EuSnSb2 (P3m1)

This crystal was derived from EuSiSb2 (P3m1; itself made from GaN by substitution) by replacing Si by Sn.

How was it computed?
VASP relaxed the cell in PBEsol, with PBE PAW potentials (Sn_d, Sb, Eu), a 500 eV cutoff, Gaussian smearing of 0.1 eV.

Computing times, on virtual CPUs of a shared server
Method | k-points | One run
PBEsol (VASP) | 11×11×4 | 3.8 min on 16 CPUs
One run is the wall time to compute the 4-atom cell from scratch, at fixed geometry with those k-points, plus any analysis of its bands, orbitals and charges, which differs between methods.

The cell's proportions changed by 30% as it relaxed. A machine-learned potential finds that this structure, once disturbed, distorts and gains at least 211 meV per atom. The density of states is a broadened average over interpolated bands, and can be 20% or more from the value at the Fermi level itself. The orbitals' densities at the program's own Fermi level add up to more than the PBEsol density of states. Two such values in three are over 10% too low, and some by half. PBEsol: Without U the 4f levels lie too near the Fermi level. The Fermi velocity is from interpolated bands, which at times puts it 10 to 20% too low. The spins were started parallel, and another order may lie lower.

Where are the atoms?
data_EuSnSb2
_symmetry_space_group_name_H-M 'P3m1'
_symmetry_Int_Tables_number 156
_cell_length_a 4.707
_cell_length_b 4.707
_cell_length_c 8.467
_cell_angle_alpha 90
_cell_angle_beta 90
_cell_angle_gamma 120
loop_
_atom_site_label
_atom_site_fract_x
_atom_site_fract_y
_atom_site_fract_z
Sn1 0 0 0.0193
Sb1 0.3333 0.6667 0.8861
Sb2 0 0 0.3435
Eu1 0.3333 0.6667 0.5011

What does the calculation predict?
Formation energy (eV/atom): PBEsol gives −0.124
Spin moment per atom (μB): PBEsol gives 1.70
Volume per atom (Å³): PBEsol gives 40.62
Density of states at E_F (states/eV per atom): PBEsol gives 1.41
Mean Fermi velocity (10⁵ m/s): PBEsol gives 1.3

It has no band gap in PBEsol, and the states at the Fermi level are mainly Eu f. Local-orbital PBEsol in the program PySCF disagrees on the density of states at E_F, giving 0.75 states/eV per atom. The machine-learned potential SevenNet-l3i5 has no result, as it relaxes the crystal to another structure.